Relaxed structures: LaAlO3

In LaAlO3, one La atom in 8 was replaced by Cd, Eu or Pb. All runs used one cell of 40 atoms, in which the atoms and the lattice relaxed.

Cd substituting for La in LaAlO3 (R-3c), 1 in 8, relaxed in PBEsol (our DFT code):
{"group": "R32", "cell": {"a": 10.693, "c": 13.021}, "sites": [["Al", "6c", 0, 0, 0.2514], ["Al", "18f", 0.004, 0.5016, 0.2497], ["Cd", "3b", 0, 0, 0.5], ["La", "3a", 0, 0, 0], ["La", "9d", 0, 0.4993, 0], ["La", "9e", 0, 0.4998, 0.5], ["O", "9d", 0, 0.2309, 0], ["O", "9d", 0, 0.7294, 0], ["O", "9e", 0, 0.2736, 0.5], ["O", "9e", 0, 0.7769, 0.5], ["O", "18f", 0.0641, 0.8967, 0.1656], ["O", "18f", 0.0644, 0.1691, 0.6704]]}

Cd substituting for La in LaAlO3 (R-3c), 1 in 8, relaxed in r2SCAN (VASP):
{"group": "R32", "cell": {"a": 10.704, "c": 13.081}, "sites": [["Al", "6c", 0, 0, 0.2518], ["Al", "18f", 0.0037, 0.5013, 0.2494], ["Cd", "3b", 0, 0, 0.5], ["La", "3a", 0, 0, 0], ["La", "9d", 0, 0.4999, 0], ["La", "9e", 0, 0.4996, 0.5], ["O", "9d", 0, 0.235, 0], ["O", "9d", 0, 0.734, 0], ["O", "9e", 0, 0.2694, 0.5], ["O", "9e", 0, 0.7704, 0.5], ["O", "18f", 0.0679, 0.9008, 0.1661], ["O", "18f", 0.0682, 0.1683, 0.669]]}

Eu substituting for La in LaAlO3 (R-3c), 1 in 8, spin-polarized, relaxed in PBEsol (our DFT code):
{"group": "R32", "cell": {"a": 10.692, "c": 13.022}, "sites": [["Al", "6c", 0, 0, 0.251], ["Al", "18f", 0.0013, 0.5006, 0.2497], ["Eu", "3b", 0, 0, 0.5], ["La", "3a", 0, 0, 0], ["La", "9d", 0, 0.5, 0], ["La", "9e", 0, 0.4994, 0.5], ["O", "9d", 0, 0.2319, 0], ["O", "9d", 0, 0.7313, 0], ["O", "9e", 0, 0.2692, 0.5], ["O", "9e", 0, 0.7719, 0.5], ["O", "18f", 0.0644, 0.1659, 0.6659], ["O", "18f", 0.0647, 0.8978, 0.1669]]}

Pb substituting for La in LaAlO3 (R-3c), 1 in 8, spin-polarized, relaxed in PBEsol (our DFT code):
{"group": "R32", "cell": {"a": 10.718, "c": 13.051}, "sites": [["Al", "6c", 0, 0, 0.2505], ["Al", "18f", 0.0009, 0.4992, 0.2504], ["La", "3a", 0, 0, 0], ["La", "9d", 0, 0.4992, 0], ["La", "9e", 0, 0.4995, 0.5], ["O", "9d", 0, 0.23, 0], ["O", "9d", 0, 0.7294, 0], ["O", "9e", 0, 0.273, 0.5], ["O", "9e", 0, 0.7727, 0.5], ["O", "18f", 0.0633, 0.896, 0.1661], ["O", "18f", 0.0638, 0.1685, 0.669], ["Pb", "3b", 0, 0, 0.5]]}

Pb substituting for La in LaAlO3 (R-3c), 1 in 8, spin-polarized, relaxed in r2SCAN (VASP):
{"group": "R32", "cell": {"a": 10.738, "c": 13.101}, "sites": [["Al", "6c", 0, 0, 0.2506], ["Al", "18f", 0.001, 0.4991, 0.2505], ["La", "3a", 0, 0, 0], ["La", "9d", 0, 0.4992, 0], ["La", "9e", 0, 0.4992, 0.5], ["O", "9d", 0, 0.2321, 0], ["O", "9d", 0, 0.7312, 0], ["O", "9e", 0, 0.2712, 0.5], ["O", "9e", 0, 0.7717, 0.5], ["O", "18f", 0.0652, 0.8978, 0.1661], ["O", "18f", 0.0657, 0.1683, 0.6689], ["Pb", "3b", 0, 0, 0.5]]}
